Relaxed structures from a DFT study of Au on Si's site in Si3N4 (P63/m)

They can include metastable forms and reference structures, such as a clean host or a free molecule. Learned potentials proposed many of the starting structures, and made any amorphous part.

A periodic cell (AuN48Si35, charge +2, net moment 1 μB), relaxed in HSE06:
84
Lattice="3.8028 -6.5866 5.8122 -7.6055 0 5.8122 -3.8028 -6.5866 -5.8122" pbc="T T T"
N -2.764 -8.777 -2.171
Si -1.422 -7.7 -2.176
N -6.324 -6.452 -2.095
N -2.389 -4.533 -2.142
Si -4.031 -4.01 -2.108
N -1.054 -11.162 -0.885
N -1.535 -6.71 -0.758
Si -3.559 -9.325 -0.737
N -5.114 -8.553 -0.683
N -9.047 -6.77 -0.71
Si -6.244 -5.464 -0.685
Si -1.582 -4.978 -0.696
N -4.827 -4.461 -0.658
N -1.394 -1.985 -0.743
N 0.088 -8.443 0.361
N -2.577 -8.924 0.75
Si -5.986 -8.102 0.748
Si -8.984 -7.727 0.734
Si -1.418 -7.586 0.684
N -3.809 -2.219 0.703
Si -2.217 -1.554 0.729
N -7.587 -8.761 0.774
N -6.213 -6.389 0.771
N -2.41 -4.574 0.761
Si -4.017 -3.925 0.765
Au -0.409 -10.224 0.958
Si -2.513 -12.151 2.232
Si -5.406 -11.662 2.163
N -3.81 -11.009 2.181
Si -3.562 -9.319 2.21
N -5.119 -8.543 2.184
N -9.034 -6.762 2.184
N -1.43 -6.77 2.177
Si -6.21 -5.43 2.204
Si 1.405 -5.391 2.204
Si -1.576 -5.024 2.203
N -7.588 -4.379 2.204
N -4.817 -4.416 2.207
N 0.016 -4.375 2.2
Si -7.373 -2.665 2.185
Si 0.215 -2.659 2.181
N -1.375 -1.97 2.197
Si -9.157 -5.042 2.268
N -1.023 -11.382 2.416
N -0.03 -8.852 3.495
N -6.209 -11.156 3.616
Si -7.807 -10.507 3.616
N -2.745 -8.814 3.631
Si -5.957 -8.07 3.636
Si 1.579 -8.15 3.603
Si -1.383 -7.756 3.615
N 1.357 -6.425 3.606
N -2.42 -4.606 3.646
Si -4.005 -3.908 3.642
N -6.588 -2.149 3.634
Si -5.173 -1.146 3.637
N -7.597 -8.749 3.707
N -6.199 -6.365 3.661
N -3.799 -2.202 3.657
Si -2.199 -1.556 3.67
Si -5.387 -11.643 5.041
N -3.81 -10.977 5.112
Si -3.54 -9.275 5.092
N -5.097 -8.525 5.06
N -1.402 -6.815 5.067
Si 1.323 -5.51 5.09
Si -6.201 -5.373 5.089
Si -1.607 -5.086 5.089
N -7.588 -4.361 5.107
N -4.811 -4.367 5.085
N -0.012 -4.425 5.106
Si -7.39 -2.642 5.087
N -2.767 -8.768 6.547
Si -5.851 -7.966 6.486
Si -1.365 -7.746 6.535
N 1.336 -6.434 6.547
N -6.096 -6.289 6.547
N -2.436 -4.624 6.533
Si -4.005 -3.896 6.533
N -6.588 -2.147 6.545
N -6.201 -11.14 6.581
N -5.181 -8.566 7.95
N -1.406 -6.795 7.989
N -4.81 -4.365 7.983

A periodic cell (AuN48Si35, net moment 3 μB), relaxed in HSE06:
84
Lattice="3.8028 -6.5866 5.8122 -7.6055 0 5.8122 -3.8028 -6.5866 -5.8122" pbc="T T T"
N -2.782 -8.756 -2.164
N -2.379 -4.568 -2.16
N -6.283 -6.434 -2.127
Si -3.997 -3.953 -2.102
N -1.098 -11.164 -0.983
Si -3.589 -9.28 -0.723
N -5.165 -8.561 -0.708
N -9.007 -6.795 -0.729
N -1.456 -6.75 -0.735
Si -6.207 -5.45 -0.705
Si -1.571 -5.022 -0.709
N -4.79 -4.456 -0.654
N -1.375 -1.96 -0.73
Au -0.349 -10.414 0.737
N -7.598 -8.772 0.728
N -2.76 -8.771 0.735
N 0.037 -8.49 0.737
Si -6.007 -8.108 0.74
Si -8.977 -7.725 0.735
Si -1.453 -7.627 0.739
N -3.797 -2.201 0.733
Si -2.208 -1.522 0.731
N -6.194 -6.389 0.754
N -2.395 -4.578 0.751
Si -3.994 -3.915 0.763
Si -2.494 -12.082 2.225
Si -5.405 -11.658 2.17
N -3.822 -10.985 2.166
Si -3.591 -9.278 2.192
N -5.168 -8.556 2.191
N -9.001 -6.792 2.203
N -1.469 -6.754 2.214
Si -6.2 -5.44 2.199
Si 1.394 -5.408 2.184
Si -9.147 -5.065 2.215
Si -1.576 -5.028 2.205
N -7.56 -4.388 2.221
N -4.797 -4.43 2.197
N 0.017 -4.37 2.194
Si -7.372 -2.676 2.193
Si 0.22 -2.654 2.188
N -1.37 -1.963 2.19
N -1.082 -11.193 2.45
N -6.201 -11.188 3.624
Si -7.796 -10.515 3.578
N -2.78 -8.768 3.634
N -0.017 -8.815 3.625
Si -6.008 -8.109 3.646
Si 1.574 -8.134 3.621
Si -8.984 -7.742 3.647
Si -1.381 -7.748 3.64
N 1.306 -6.428 3.585
N -2.417 -4.59 3.649
Si -4.004 -3.908 3.633
N -6.574 -2.164 3.642
N -3.802 -2.206 3.626
Si -5.169 -1.153 3.636
N -7.602 -8.788 3.665
N -6.191 -6.385 3.651
Si -2.213 -1.545 3.652
Si -5.347 -11.658 5.062
N -3.76 -10.976 5.065
Si -3.57 -9.266 5.091
N -5.146 -8.538 5.09
N -1.414 -6.797 5.09
Si 1.307 -5.492 5.051
Si -6.205 -5.4 5.078
Si -1.606 -5.071 5.095
N -7.584 -4.368 5.106
N -4.811 -4.387 5.069
N -0.024 -4.4 5.1
Si -7.386 -2.649 5.093
N -6.039 -11.186 6.544
N -2.771 -8.77 6.548
Si -5.912 -8.019 6.542
Si -1.371 -7.747 6.542
N 1.369 -6.392 6.542
N -6.119 -6.316 6.531
N -2.44 -4.622 6.536
Si -4.009 -3.898 6.515
N -6.584 -2.149 6.548
N -4.81 -4.397 7.947
N -5.148 -8.54 7.996
N -1.406 -6.795 7.99

A periodic cell (AuN48Si35, charge -1, net moment 2 μB), relaxed in HSE06:
84
Lattice="3.8028 -6.5866 5.8122 -7.6055 0 5.8122 -3.8028 -6.5866 -5.8122" pbc="T T T"
N -2.795 -8.75 -2.175
N -2.384 -4.582 -2.161
N -6.293 -6.45 -2.126
Si -3.998 -3.942 -2.079
N -1.174 -11.077 -1.087
Si -3.585 -9.291 -0.727
N -5.171 -8.576 -0.719
N -9.011 -6.805 -0.741
N -1.46 -6.768 -0.733
Si -6.201 -5.456 -0.707
Si -1.575 -5.047 -0.714
N -1.373 -1.963 -0.737
N -4.782 -4.466 -0.627
Au -0.402 -10.622 0.728
N -7.602 -8.781 0.703
N -2.774 -8.779 0.727
N 0.017 -8.571 0.735
Si -6.007 -8.122 0.732
Si -8.981 -7.731 0.727
Si -1.409 -7.691 0.732
N -6.196 -6.403 0.75
N -2.388 -4.584 0.749
N -3.793 -2.203 0.74
Si -2.204 -1.515 0.723
Si -3.986 -3.922 0.772
Si -2.487 -12.069 2.237
Si -5.414 -11.668 2.162
N -3.837 -10.996 2.16
Si -3.589 -9.288 2.181
N -5.173 -8.569 2.184
N -9.005 -6.801 2.194
N -1.473 -6.772 2.2
Si -6.203 -5.452 2.192
Si 1.398 -5.432 2.161
Si -9.154 -5.068 2.202
Si -1.572 -5.053 2.196
N -7.558 -4.398 2.219
N -4.799 -4.442 2.196
N 0.019 -4.385 2.189
Si -7.381 -2.685 2.184
Si 0.219 -2.668 2.182
N -1.371 -1.971 2.181
N -1.153 -11.116 2.541
Si -7.807 -10.503 3.538
N -6.216 -11.204 3.612
N -7.604 -8.784 3.615
N -2.791 -8.762 3.628
Si -6.011 -8.124 3.643
Si 1.571 -8.144 3.607
Si -1.381 -7.757 3.626
Si -8.986 -7.746 3.644
N -6.187 -6.397 3.641
N 1.306 -6.441 3.57
N -2.419 -4.605 3.639
Si -4.005 -3.924 3.626
N -6.576 -2.177 3.635
N -3.804 -2.222 3.617
Si -2.217 -1.555 3.644
Si -5.17 -1.165 3.628
N -0.015 -8.812 3.661
Si 1.317 -5.478 5.02
Si -5.352 -11.66 5.058
N -3.755 -10.985 5.05
Si -3.578 -9.273 5.081
N -5.154 -8.562 5.084
N -1.42 -6.808 5.084
Si -6.213 -5.43 5.078
Si -1.608 -5.084 5.087
N -7.586 -4.384 5.1
N -4.82 -4.408 5.052
N -0.037 -4.41 5.087
Si -7.391 -2.665 5.085
N -6.029 -11.2 6.536
N -2.772 -8.781 6.54
Si -5.987 -8.091 6.534
Si -1.375 -7.758 6.533
N -6.137 -6.36 6.519
N 1.396 -6.379 6.533
N -2.445 -4.633 6.523
Si -4.013 -3.909 6.489
N -6.588 -2.16 6.539
N -4.811 -4.412 7.902
N -5.153 -8.56 7.986
N -1.412 -6.807 7.981

A periodic cell (AuN48Si35, charge +1, atomic moments summing to 1.5 μB), relaxed in HSE06:
84
Lattice="3.8028 -6.5866 5.8122 -7.6055 0 5.8122 -3.8028 -6.5866 -5.8122" pbc="T T T"
N -2.773 -8.767 -2.18
N -2.383 -4.551 -2.155
N -6.331 -6.459 -2.107
Si -4.015 -4.011 -2.114
N -1.1 -11.105 -0.918
N -1.494 -6.729 -0.762
Si -3.566 -9.316 -0.744
N -5.131 -8.563 -0.699
N -9.049 -6.772 -0.722
Si -6.252 -5.464 -0.699
Si -1.575 -4.998 -0.713
N -4.826 -4.465 -0.671
N -1.39 -1.978 -0.747
N 0.084 -8.486 0.424
N -2.64 -8.884 0.738
N -7.598 -8.766 0.742
Si -6 -8.108 0.734
Si -8.988 -7.722 0.725
Si -1.43 -7.612 0.682
N -2.411 -4.59 0.745
N -3.808 -2.221 0.698
Si -2.217 -1.551 0.721
N -6.212 -6.393 0.757
Si -4.017 -3.931 0.752
Au -0.401 -10.289 0.922
Si -2.514 -12.15 2.227
Si -5.409 -11.663 2.168
N -3.809 -11.008 2.172
Si -3.577 -9.311 2.195
N -5.135 -8.548 2.174
N -9.029 -6.772 2.18
N -1.429 -6.78 2.171
Si -6.221 -5.433 2.192
Si 1.4 -5.399 2.191
Si -9.18 -5.044 2.215
Si -1.578 -5.035 2.192
N -7.59 -4.384 2.201
N -4.817 -4.427 2.193
N 0.012 -4.378 2.192
Si -7.374 -2.673 2.179
Si 0.213 -2.661 2.175
N -1.38 -1.974 2.189
N -1.009 -11.398 2.419
N -0.023 -8.851 3.513
N -6.218 -11.169 3.617
Si -7.806 -10.492 3.601
N -2.748 -8.814 3.619
Si -5.978 -8.082 3.627
Si 1.579 -8.141 3.599
Si -1.379 -7.762 3.612
Si -9.004 -7.717 3.621
N -6.199 -6.369 3.646
N 1.341 -6.423 3.599
N -2.426 -4.615 3.635
Si -4.011 -3.915 3.629
N -6.583 -2.16 3.63
N -3.806 -2.212 3.638
Si -5.173 -1.146 3.638
N -7.594 -8.754 3.673
Si -2.211 -1.562 3.661
Si -5.413 -11.631 5.076
N -3.81 -10.984 5.093
Si -3.552 -9.282 5.082
N -5.097 -8.507 5.051
N -1.411 -6.819 5.066
Si 1.32 -5.498 5.072
Si -6.204 -5.386 5.077
Si -1.612 -5.09 5.084
N -7.586 -4.365 5.1
N -4.81 -4.384 5.075
N -0.024 -4.423 5.097
Si -7.39 -2.648 5.082
N -2.768 -8.776 6.537
Si -5.85 -7.984 6.492
Si -1.372 -7.753 6.533
N 1.349 -6.426 6.534
N -6.117 -6.303 6.534
N -2.439 -4.628 6.531
Si -4.009 -3.897 6.523
N -6.59 -2.154 6.539
N -6.139 -11.077 6.571
N -5.158 -8.531 7.963
N -1.407 -6.799 7.984
N -4.811 -4.38 7.97

A periodic cell (AuN48Si35, atomic moments summing to 0.8 μB), relaxed in HSE06:
84
Lattice="3.8028 -6.5866 5.8122 -7.6055 0 5.8122 -3.8028 -6.5866 -5.8122" pbc="T T T"
N -2.766 -8.766 -2.173
N -2.381 -4.536 -2.153
N -6.342 -6.463 -2.095
Si -4.024 -4.015 -2.123
N -1.093 -11.124 -0.902
N -1.517 -6.724 -0.759
Si -3.55 -9.31 -0.73
N -5.123 -8.56 -0.691
N -9.049 -6.764 -0.712
Si -6.251 -5.464 -0.692
Si -1.579 -5.002 -0.713
N -4.819 -4.475 -0.664
N -1.385 -1.974 -0.738
N 0.109 -8.421 0.493
N -2.622 -8.874 0.746
N -7.596 -8.764 0.725
Si -5.997 -8.11 0.744
Si -8.985 -7.715 0.734
Si -1.374 -7.609 0.693
N -3.808 -2.22 0.717
Si -2.217 -1.551 0.729
N -6.211 -6.394 0.767
N -2.405 -4.577 0.752
Si -4.015 -3.932 0.757
Au -0.409 -10.247 0.916
Si -2.5 -12.147 2.234
Si -5.405 -11.654 2.183
N -3.804 -11.005 2.179
Si -3.564 -9.305 2.199
N -5.128 -8.547 2.181
N -9.029 -6.762 2.185
N -1.449 -6.766 2.188
Si -6.222 -5.434 2.204
Si 1.405 -5.404 2.201
Si -9.187 -5.028 2.209
Si -1.578 -5.033 2.201
N -7.584 -4.382 2.213
N -4.811 -4.432 2.202
N 0.015 -4.377 2.2
Si -7.374 -2.669 2.189
Si 0.22 -2.661 2.186
N -1.374 -1.97 2.198
N -1.008 -11.41 2.415
N -6.214 -11.162 3.628
Si -7.811 -10.483 3.621
N -0.028 -8.854 3.559
N -7.595 -8.76 3.619
N -2.743 -8.811 3.628
Si -5.991 -8.096 3.639
Si 1.574 -8.149 3.602
Si -1.373 -7.757 3.62
Si -8.986 -7.716 3.627
N 1.323 -6.432 3.602
N -2.42 -4.6 3.648
Si -4.01 -3.912 3.638
N -6.573 -2.162 3.642
N -3.804 -2.209 3.64
Si -5.169 -1.139 3.65
N -6.199 -6.373 3.657
Si -2.208 -1.56 3.67
Si -5.416 -11.615 5.095
N -3.802 -10.981 5.098
Si -3.554 -9.277 5.089
N -5.092 -8.505 5.06
N -1.417 -6.812 5.078
Si 1.333 -5.502 5.076
Si -6.201 -5.391 5.089
Si -1.605 -5.082 5.096
N -7.586 -4.367 5.109
N -4.808 -4.381 5.081
N -0.016 -4.419 5.106
Si -7.388 -2.649 5.09
N -2.761 -8.779 6.546
Si -5.879 -7.993 6.5
Si -1.37 -7.749 6.542
N 1.336 -6.431 6.541
N -6.09 -6.291 6.546
N -2.435 -4.621 6.542
Si -4.011 -3.895 6.536
N -6.586 -2.153 6.547
N -6.135 -11.058 6.573
N -5.143 -8.523 7.975
N -1.412 -6.794 7.994
N -4.808 -4.382 7.983

A periodic cell (AuN48Si35, charge -1), relaxed in HSE06:
84
Lattice="3.8028 -6.5866 5.8122 -7.6055 0 5.8122 -3.8028 -6.5866 -5.8122" pbc="T T T"
N -2.793 -8.737 -2.186
N -2.355 -4.541 -2.161
N -6.369 -6.47 -2.107
Si -4.003 -4.034 -2.141
N -1.192 -11.01 -0.935
N -1.498 -6.73 -0.763
Si -3.561 -9.305 -0.736
N -5.15 -8.568 -0.712
N -9.04 -6.772 -0.723
Si -6.242 -5.466 -0.709
Si -1.568 -5.015 -0.719
N -4.802 -4.486 -0.675
N -1.386 -1.975 -0.747
N 0.091 -8.459 0.488
N -7.604 -8.769 0.702
N -2.717 -8.792 0.731
Si -6.006 -8.115 0.73
Si -8.986 -7.714 0.728
Si -1.383 -7.644 0.684
N -2.396 -4.581 0.743
Si -4.004 -3.936 0.743
N -3.811 -2.222 0.707
Si -2.223 -1.537 0.712
N -6.205 -6.396 0.754
Au -0.358 -10.299 0.986
Si -2.506 -12.146 2.218
Si -5.414 -11.649 2.186
N -3.809 -10.998 2.168
Si -3.581 -9.288 2.175
N -5.156 -8.559 2.176
N -9.007 -6.772 2.183
N -1.442 -6.774 2.179
Si -6.205 -5.443 2.197
Si 1.409 -5.408 2.194
Si -9.15 -5.036 2.198
Si -1.573 -5.046 2.193
N -7.548 -4.384 2.231
N -4.795 -4.444 2.186
N 0.016 -4.376 2.194
Si -7.375 -2.672 2.182
Si 0.212 -2.656 2.179
N -1.385 -1.97 2.18
N -0.987 -11.479 2.437
N -6.232 -11.176 3.635
Si -7.847 -10.489 3.63
N -0.031 -8.862 3.572
N -7.605 -8.766 3.593
N -2.756 -8.802 3.612
Si -6.009 -8.111 3.635
Si 1.566 -8.149 3.592
Si -1.374 -7.764 3.609
Si -8.988 -7.724 3.624
N -6.187 -6.382 3.65
N 1.314 -6.439 3.59
N -2.425 -4.612 3.637
Si -4.008 -3.92 3.624
N -6.577 -2.156 3.634
N -3.813 -2.22 3.618
Si -5.169 -1.14 3.64
Si -2.221 -1.563 3.654
Si 1.338 -5.462 5.048
Si -5.403 -11.618 5.101
N -3.782 -10.982 5.069
Si -3.56 -9.278 5.075
N -5.103 -8.516 5.056
N -1.43 -6.817 5.069
Si -6.199 -5.402 5.084
Si -1.614 -5.086 5.091
N -7.578 -4.368 5.108
N -4.808 -4.388 5.066
N -0.045 -4.414 5.098
Si -7.39 -2.65 5.082
N -2.765 -8.78 6.536
Si -5.915 -8.015 6.496
Si -1.374 -7.75 6.532
N 1.327 -6.421 6.517
N -6.096 -6.303 6.537
N -2.444 -4.628 6.537
Si -4.015 -3.899 6.524
N -6.593 -2.147 6.539
N -6.06 -11.098 6.579
N -5.146 -8.531 7.969
N -1.415 -6.793 7.984
N -4.809 -4.387 7.958

A periodic cell (AuN48Si35, charge -2, atomic moments summing to 0.8 μB), relaxed in HSE06:
84
Lattice="3.8028 -6.5866 5.8122 -7.6055 0 5.8122 -3.8028 -6.5866 -5.8122" pbc="T T T"
N -2.828 -8.69 -2.187
N -2.38 -4.576 -2.169
N -6.276 -6.439 -2.148
N -1.414 -10.862 -1.081
Si -3.569 -9.297 -0.73
N -5.173 -8.57 -0.722
N -9 -6.779 -0.731
N -1.444 -6.76 -0.725
Si -6.166 -5.438 -0.739
Si -1.579 -5.043 -0.716
N -4.748 -4.458 -0.663
N -1.369 -1.953 -0.73
Au -0.194 -10.666 0.54
N -7.6 -8.761 0.707
N -2.8 -8.739 0.725
N 0.042 -8.587 0.729
Si -6 -8.104 0.728
Si -8.972 -7.705 0.734
Si -1.385 -7.719 0.73
N -6.176 -6.378 0.737
N -2.38 -4.58 0.749
Si -3.973 -3.914 0.746
N -3.794 -2.194 0.734
Si -2.212 -1.495 0.72
Si -2.476 -12.024 2.22
Si -5.443 -11.657 2.177
N -3.869 -10.987 2.153
Si -3.582 -9.284 2.174
N -5.177 -8.562 2.184
N -8.984 -6.783 2.203
N -1.441 -6.769 2.192
Si -6.169 -5.44 2.194
Si 1.411 -5.408 2.186
Si -1.568 -5.053 2.198
Si -9.096 -5.047 2.223
N -4.777 -4.425 2.181
N 0.02 -4.368 2.205
Si -7.369 -2.673 2.194
Si 0.212 -2.647 2.182
N -1.383 -1.965 2.172
N -7.499 -4.383 2.285
N -1.195 -11.034 2.447
N -6.248 -11.211 3.64
Si -7.846 -10.477 3.621
Si -0.213 -10.53 3.647
N -7.603 -8.76 3.62
N -2.795 -8.729 3.621
Si -6.007 -8.114 3.645
Si 1.576 -8.131 3.614
Si -1.372 -7.752 3.621
Si -8.991 -7.73 3.649
N -6.158 -6.384 3.648
N 1.326 -6.426 3.592
N -2.443 -4.617 3.633
Si -4.011 -3.904 3.624
N -6.57 -2.152 3.648
N -3.804 -2.205 3.617
Si -2.213 -1.539 3.644
Si -5.166 -1.141 3.638
N -0.005 -8.803 3.659
N -3.709 -10.969 4.999
Si 1.255 -5.444 5.033
Si -5.314 -11.622 5.081
Si -3.569 -9.26 5.073
N -5.144 -8.545 5.085
N -1.43 -6.806 5.086
Si -6.208 -5.416 5.089
Si -1.658 -5.086 5.095
N -7.587 -4.374 5.117
N -4.829 -4.374 5.059
N -0.112 -4.403 5.104
Si -7.387 -2.654 5.092
N -2.769 -8.776 6.541
Si -5.982 -8.077 6.541
Si -1.375 -7.75 6.538
N 1.371 -6.368 6.524
N -6.118 -6.334 6.537
N -2.485 -4.645 6.535
Si -4.03 -3.886 6.513
N -6.584 -2.138 6.543
N -5.846 -11.116 6.574
N -4.81 -4.38 7.937
N -5.134 -8.533 7.999
N -1.424 -6.797 7.986

A periodic cell (AuN48Si35, charge -3), relaxed in HSE06:
84
Lattice="3.8028 -6.5866 5.8122 -7.6055 0 5.8122 -3.8028 -6.5866 -5.8122" pbc="T T T"
N -2.846 -8.617 -2.227
N -2.375 -4.57 -2.174
N -6.259 -6.44 -2.147
N -1.686 -10.625 -1.093
Si -3.405 -9.406 -0.753
N -5.119 -8.602 -0.726
N -8.98 -6.788 -0.742
N -1.441 -6.751 -0.72
Si -6.169 -5.441 -0.738
Si -1.577 -5.042 -0.719
N -4.752 -4.453 -0.683
N -1.367 -1.957 -0.728
Au -0.242 -10.913 0.336
N -7.579 -8.759 0.711
N -2.789 -8.729 0.739
Si -5.958 -8.121 0.706
Si -8.951 -7.702 0.731
Si -1.348 -7.731 0.743
N -6.159 -6.385 0.735
N -2.382 -4.576 0.749
Si -3.98 -3.919 0.737
N -3.802 -2.202 0.729
Si -2.221 -1.503 0.72
N 0.044 -8.57 0.772
Si -2.451 -12.024 2.218
Si -5.432 -11.655 2.173
N -3.851 -10.99 2.155
Si -3.577 -9.28 2.163
N -5.172 -8.561 2.191
N -8.953 -6.777 2.196
N -1.454 -6.757 2.209
Si -6.176 -5.442 2.191
Si 1.431 -5.384 2.205
Si -9.109 -5.048 2.205
Si -1.57 -5.048 2.204
N -4.789 -4.414 2.179
N 0.022 -4.355 2.218
Si -7.374 -2.67 2.192
Si 0.214 -2.626 2.173
N -1.389 -1.969 2.162
N -7.511 -4.382 2.263
N -1.137 -11.061 2.386
N -6.237 -11.202 3.622
Si -0.21 -10.527 3.617
N -2.792 -8.752 3.622
N -7.601 -8.741 3.64
Si 1.581 -8.127 3.614
Si -1.382 -7.758 3.617
Si -8.986 -7.71 3.648
N 1.379 -6.41 3.616
N -2.467 -4.625 3.631
Si -4.02 -3.892 3.628
N -6.561 -2.157 3.643
N -3.786 -2.199 3.614
Si -5.151 -1.144 3.632
Si -7.864 -10.454 3.731
N -0.004 -8.795 3.67
Si -6.004 -8.108 3.653
N -6.148 -6.371 3.655
Si -2.176 -1.548 3.664
N -3.72 -10.975 5.014
Si -5.334 -11.632 5.078
Si -3.58 -9.263 5.076
N -5.142 -8.531 5.095
N -1.462 -6.823 5.085
Si -6.196 -5.405 5.105
Si 1.223 -5.439 5.052
Si -1.709 -5.107 5.099
N -0.174 -4.453 5.123
N -7.584 -4.367 5.117
N -4.828 -4.349 5.076
Si -7.38 -2.649 5.089
N -2.769 -8.784 6.542
Si -1.38 -7.757 6.537
N 1.333 -6.385 6.53
N -2.509 -4.667 6.548
N -6.572 -2.131 6.534
N -5.896 -11.163 6.564
Si -6.019 -8.068 6.553
N -6.067 -6.301 6.555
Si -4.033 -3.879 6.553
N -5.129 -8.526 8.004
N -1.421 -6.801 7.982
N -4.799 -4.354 7.998

A periodic cell (AuN48Si35, charge +3, atomic moments summing to 1.5 μB), relaxed in HSE06:
84
Lattice="3.8028 -6.5866 5.8122 -7.6055 0 5.8122 -3.8028 -6.5866 -5.8122" pbc="T T T"
N -2.781 -8.758 -2.171
N -2.377 -4.503 -2.153
N -6.359 -6.423 -2.097
N -1.084 -11.256 -0.984
Si -3.635 -9.262 -0.755
N -5.188 -8.531 -0.713
N -9.082 -6.689 -0.692
N -1.494 -6.717 -0.74
Si -6.221 -5.424 -0.684
Si -1.566 -4.955 -0.707
N -4.812 -4.405 -0.687
N -1.354 -1.939 -0.734
Au -0.375 -12.009 0.714
N -2.821 -8.76 0.718
N -7.635 -8.744 0.748
Si -6.034 -8.088 0.735
Si -8.995 -7.683 0.737
Si -1.89 -7.397 0.722
N -2.43 -4.582 0.743
N -3.781 -2.157 0.708
Si -2.182 -1.554 0.727
N -6.217 -6.367 0.751
Si -4.025 -3.877 0.754
Si -5.447 -11.62 2.145
Si 1.35 -5.459 2.139
N -3.853 -10.949 2.163
Si -3.624 -9.25 2.201
N -5.187 -8.529 2.179
N -9.078 -6.705 2.182
N -1.482 -6.731 2.183
Si -6.212 -5.417 2.187
Si -1.594 -4.971 2.208
N -4.829 -4.385 2.188
N 0.006 -4.368 2.17
N -7.57 -4.336 2.175
Si 0.224 -2.653 2.18
Si -7.289 -2.633 2.205
N -1.369 -1.94 2.199
Si -2.597 -12.066 2.292
Si -9.127 -4.977 2.263
N -1.043 -11.346 2.464
N 0.01 -8.802 3.505
N -6.222 -11.117 3.603
Si -7.833 -10.48 3.581
N -2.713 -8.79 3.59
Si -6.011 -8.076 3.63
Si 1.607 -8.121 3.608
Si -9.012 -7.711 3.636
Si -1.344 -7.735 3.606
N -6.252 -6.366 3.624
N 1.219 -6.442 3.559
N -2.457 -4.569 3.635
Si -4.055 -3.89 3.648
Si -0.195 -10.499 3.684
N -7.625 -8.751 3.72
N -6.525 -2.15 3.665
N -3.827 -2.18 3.655
Si -2.239 -1.54 3.658
Si -5.164 -1.093 3.654
Si -5.342 -11.556 5
N -5.033 -8.447 5.011
Si 1.209 -5.465 4.958
N -3.773 -10.924 5.094
Si -3.498 -9.222 5.062
N -1.373 -6.777 5.065
Si -6.237 -5.45 5.083
Si -1.659 -5.056 5.078
N -7.578 -4.36 5.11
N -4.848 -4.42 5.088
N -0.07 -4.372 5.085
Si -7.358 -2.642 5.092
N -6.28 -10.892 6.537
N -6.804 -9.603 6.53
N -2.727 -8.744 6.535
Si -5.747 -8.13 6.529
Si -1.359 -7.705 6.534
N -6.265 -6.477 6.514
N 1.49 -6.332 6.532
N -2.474 -4.599 6.521
Si -4.056 -3.883 6.52
N -6.591 -2.117 6.552
N -5.019 -8.442 8.041
N -1.369 -6.748 7.988
N -4.852 -4.42 7.952

A periodic cell (AuN48Si35, charge +1), relaxed in HSE06:
84
Lattice="3.8028 -6.5866 5.8122 -7.6055 0 5.8122 -3.8028 -6.5866 -5.8122" pbc="T T T"
N -2.756 -8.78 -2.172
N -2.399 -4.546 -2.158
N -6.31 -6.451 -2.107
Si -4.033 -4.003 -2.139
N -1.04 -11.222 -0.835
N -1.5 -6.726 -0.757
Si -3.555 -9.313 -0.738
N -5.118 -8.56 -0.688
N -9.048 -6.761 -0.711
Si -6.249 -5.464 -0.695
Si -1.583 -4.995 -0.717
N -4.824 -4.47 -0.683
N -1.388 -1.981 -0.735
N 0.121 -8.425 0.545
N -2.592 -8.898 0.741
N -7.597 -8.763 0.748
Si -5.998 -8.109 0.744
Si -8.986 -7.716 0.734
Si -1.397 -7.585 0.701
N -2.414 -4.586 0.748
N -3.813 -2.228 0.714
Si -2.221 -1.569 0.734
Au -0.44 -10.21 0.816
N -6.212 -6.393 0.762
Si -4.024 -3.937 0.751
Si -2.506 -12.148 2.223
Si -5.407 -11.66 2.175
N -3.807 -11.008 2.175
Si -3.564 -9.312 2.206
N -5.122 -8.545 2.178
N -9.041 -6.759 2.183
N -1.441 -6.764 2.192
Si -6.228 -5.433 2.2
Si 1.397 -5.4 2.205
Si -9.202 -5.025 2.207
Si -1.583 -5.023 2.201
N -7.601 -4.384 2.203
N -4.819 -4.427 2.201
N 0.012 -4.376 2.199
Si -7.369 -2.672 2.19
Si 0.221 -2.662 2.183
N -1.373 -1.978 2.2
N -1.019 -11.361 2.348
N -0.027 -8.85 3.543
N -6.209 -11.163 3.626
Si -7.797 -10.499 3.636
N -2.742 -8.812 3.629
Si 1.579 -8.15 3.61
Si -5.982 -8.089 3.636
Si -1.375 -7.758 3.626
Si -8.99 -7.717 3.625
N 1.329 -6.429 3.608
N -2.424 -4.6 3.648
Si -4.014 -3.907 3.64
N -6.573 -2.165 3.642
N -3.801 -2.203 3.65
N -7.594 -8.766 3.673
N -6.207 -6.372 3.654
Si -2.203 -1.559 3.669
Si -5.172 -1.14 3.651
Si -5.41 -11.618 5.085
N -3.805 -10.982 5.097
Si -3.55 -9.278 5.09
N -5.088 -8.496 5.058
N -1.41 -6.812 5.079
Si 1.308 -5.535 5.093
Si -6.204 -5.383 5.084
Si -1.61 -5.083 5.094
N -7.591 -4.366 5.103
N -4.811 -4.376 5.089
N -0.009 -4.422 5.107
Si -7.387 -2.649 5.09
N -2.763 -8.778 6.546
Si -5.826 -7.967 6.506
Si -1.369 -7.75 6.545
N 1.321 -6.45 6.55
N -6.091 -6.283 6.548
N -2.438 -4.62 6.541
Si -4.013 -3.893 6.546
N -6.583 -2.156 6.546
N -6.143 -11.001 6.557
N -5.138 -8.515 7.981
N -1.41 -6.795 7.996
N -4.812 -4.384 8.009
